Computed properties of VW2Cr3 (P4/mmm)

The starting structure is a calculated one from the Alexandria database (agm005788077).

The geometry is from r2SCAN (our DFT code, 500 eV cutoff) under symmetry constraints. Single-point runs followed with the hybrid HSE06 (our DFT code). Values from PBEsol (our DFT code) and the machine-learned potential MACE-MPA-0 follow a separate relaxation.

Computing times, on virtual CPUs of a shared AMD EPYC server
Method | k-points | One run
r2SCAN (our DFT code) | 13×13×4 | 28 s on 1 CPU
r2SCAN (VASP) | 13×13×4 | not given
PBEsol (our DFT code) | 13×13×4 | 22 s on 1 CPU
OFR2 (VASP) | 13×13×4 | not given
r2SCAN+rVV10 (VASP) | 13×13×4 | not given
HSE06 (our DFT code) | 12×12×4 | 32 s on 6 CPUs
HISS (our DFT code) | 12×12×4 | 36 s on 6 CPUs
MACE-MPA-0 | n/a | under 1 s on 1 CPU
PBEsol+DMFT (w2dynamics) | 12×12×4 | not given
One run is the wall time to compute the 6-atom cell from scratch, at fixed geometry with those k-points, plus any analysis of its bands, orbitals and charges, which differs between methods. DMFT's k-points and times are for primitive cells, which can have fewer atoms, and one run covers its bands and all the iterations of its loop.

The properties listed below are for a state with no moment on Cr. HSE06 tends to make a metal's bands too wide and its moments too large, so a GGA is often nearer to measurement. The density of states is a broadened average over interpolated bands, and can be 20% or more from the value at the Fermi level itself.

The crystal is tetragonal (P4/mmm). Its primitive cell in POSCAR format:
VW2Cr3
1.0
2.9824 0 0
0 2.9824 0
0 0 8.8985
V Cr W
1 3 2
Direct
0 0 0
0.5 0.5 0.5
0.5 0.5 0.1617
0.5 0.5 0.8383
0 0 0.3294
0 0 0.6706

Property | r2SCAN | HSE06 | PBEsol | MACE-MPA-0
Formation energy (eV/atom) | 0.096 | n/a | −0.024 | −0.028
Volume per atom (Å³) | 13.19 | n/a | 12.97 | 13.52
Bulk modulus (GPa) | n/a | n/a | 279 | 338
Density of states at E_F (states/eV per atom) | 0.56 | 0.50 | 0.59 | n/a
Shear modulus (GPa) | n/a | n/a | 119 | 116
Debye temperature from elasticity (K) | n/a | n/a | 441 | 440
Highest phonon at Γ (cm⁻¹) | n/a | n/a | 349 | 334

It has no band gap in r2SCAN, and the states at the Fermi level are mainly Cr d. It has none in HSE06 or HISS either. Dynamical mean-field theory (PBEsol+DMFT in w2dynamics; U = 4.5 eV and J = 0.7 eV on Cr d; U = 4.9 eV and J = 0.64 eV on V d) describes the paramagnet at 600 K. Such results depend on U and J. The paramagnet is a Fermi liquid. It has a mass enhancement of 1.2 and no large unscreened d moment.

At 0 K, PBEsol finds no imaginary vibration at the zone centre. In r2SCAN it is unstable against its elements.